Relaxed structures: Ag7Te3Se

One point defect at a time was put into Ag7Te3Se: Te-on-Ag antisite (site 2 of 5); Ag vacancy (site 5 of 5). The perfect cell has 33 atoms. Its lattice was held, and the atoms relaxed.

Ag7Te3Se (Cm), relaxed in PBEsol:
{"group": "Cm", "cell": {"a": 9.357, "b": 9.084, "c": 7.582, "beta": 126.78}, "sites": [["Ag", "2a", 0.0078, 0, 0.0039], ["Ag", "2a", 0.0464, 0.5, 0.0608], ["Ag", "2a", 0.2795, 0.5, 0.5303], ["Ag", "4b", 0.2077, 0.246, 0.0282], ["Ag", "4b", 0.4577, 0.2341, 0.5547], ["Se", "2a", 0.1463, 0.5, 0.786], ["Te", "2a", 0.1584, 0, 0.7678], ["Te", "4b", 0.09, 0.2378, 0.2948]]}

Ag7Te3Se (Cm), relaxed in r2SCAN:
{"group": "Cm", "cell": {"a": 9.347, "b": 9.189, "c": 7.804, "beta": 125.67}, "sites": [["Ag", "2a", 0.0018, 0, 0.9987], ["Ag", "2a", 0.047, 0.5, 0.0691], ["Ag", "2a", 0.2745, 0.5, 0.5312], ["Ag", "4b", 0.2073, 0.2467, 0.0233], ["Ag", "4b", 0.4624, 0.2342, 0.5573], ["Se", "2a", 0.1427, 0.5, 0.7888], ["Te", "2a", 0.1548, 0, 0.7691], ["Te", "4b", 0.0945, 0.2376, 0.2931]]}

A neutral Te-on-Ag antisite (site 2 of 5) in Ag7Te3Se (Cm), 33-atom cell, relaxed in PBEsol:
33
Lattice="4.814 0 6.0764 0 -9.084 0 9.2221 4.542 -6.0662" pbc="T T T"
Ag 8.18 -1.492 -3.677
Ag 8.18 1.492 -3.677
Te 8.327 -4.542 -3.623
Te 5.434 -6.673 -1.986
Te 5.434 -2.411 -1.986
Te 9.751 -2.187 -1.604
Te 9.751 2.187 -1.604
Ag 8.434 -4.542 -0.771
Ag 5.003 0 -0.457
Ag 3.157 -6.859 -0.21
Ag 4.745 -4.542 -0.195
Ag 3.157 -2.225 -0.21
Ag 12.238 -2.576 -0.139
Ag 8.888 0 -0.133
Ag 13.895 0 -0.136
Ag 12.238 2.576 -0.139
Ag 0.47 0 0.041
Ag 7.197 -2.189 0.158
Ag 7.197 2.189 0.158
Se 11.458 0 0.991
Te 10.705 -4.542 1.067
Te 2.315 -4.542 1.313
Se 2.834 0 1.301
Se 6.919 -4.542 1.532
Te 6.734 0 1.823
Ag 9.371 0 2.802
Ag 2.966 -6.944 2.864
Ag 7.789 -6.629 2.932
Ag 7.789 -2.455 2.932
Ag 2.966 -2.14 2.864
Ag 4.53 -4.542 2.995
Te 5.332 -6.862 4.414
Te 5.332 -2.222 4.414

A neutral Ag vacancy (site 5 of 5) in Ag7Te3Se (Cm), 33-atom cell, relaxed in PBEsol:
32
Lattice="4.814 0 6.0764 0 -9.084 0 9.2221 4.542 -6.0662" pbc="T T T"
Ag 7.562 -2.129 -3.373
Ag 7.534 2.132 -3.337
Ag 9.123 -4.556 -3.194
Te 4.995 -6.616 -1.881
Te 5.14 -2.337 -1.822
Te 9.822 2.146 -1.754
Te 9.711 -2.232 -1.656
Ag 4.634 0.068 -0.414
Ag 9.074 -4.584 -0.312
Ag 7.351 2.104 -0.336
Ag 12.217 -2.296 -0.168
Ag 12.304 2.312 -0.2
Ag 4.626 -4.456 -0.039
Ag 2.945 -2.169 -0.03
Ag 9.245 -0.045 -0.023
Ag 2.949 -6.782 0.069
Se 6.974 -4.605 1.268
Se 11.699 0.019 1.28
Te 11.502 -4.555 1.378
Te 6.831 -0.17 1.356
Se 2.362 0.057 1.41
Te 2.181 -4.472 1.459
Ag 8.138 -2.51 2.199
Ag 7.571 -6.815 2.502
Ag 9.293 0.014 2.822
Ag 4.67 -4.522 2.868
Ag 3.084 -2.081 2.855
Ag 2.896 -6.847 2.986
Te 5.357 -6.904 4.345
Te 5.435 -2.16 4.306
Ag 4.718 -4.536 5.732
Ag 4.818 0 6.07

A neutral Ag vacancy (site 5 of 5) in Ag7Te3Se (Cm), 33-atom cell, relaxed in r2SCAN:
32
Lattice="4.8002 0 6.3367 0 -9.189 0 9.2199 4.5945 -6.3453" pbc="T T T"
Ag 7.479 -2.16 -3.551
Ag 7.459 2.169 -3.485
Ag 9.181 -4.577 -3.378
Te 4.932 -6.712 -1.954
Te 5.094 -2.368 -1.868
Te 9.764 2.201 -1.878
Te 9.62 -2.218 -1.767
Ag 4.658 0.056 -0.457
Ag 9.106 -4.618 -0.421
Ag 7.328 2.171 -0.359
Ag 12.141 -2.314 -0.226
Ag 12.245 2.323 -0.227
Ag 4.701 -4.522 -0.005
Ag 2.927 -2.218 -0.006
Ag 0.061 -0.011 0.026
Ag 9.365 0.011 -0.024
Ag 2.926 -6.877 0.066
Se 7.063 -4.628 1.292
Te 6.932 -0.142 1.33
Se 11.766 0.021 1.305
Te 11.556 -4.606 1.391
Se 2.431 0.041 1.447
Te 2.249 -4.556 1.509
Ag 7.499 -6.881 2.578
Ag 7.871 -2.508 2.596
Ag 9.313 0.01 2.943
Ag 4.742 -4.611 2.974
Ag 3.048 -2.135 2.958
Ag 2.815 -6.958 3.123
Te 5.286 -7.011 4.518
Te 5.364 -2.204 4.504
Ag 4.753 -4.607 5.936
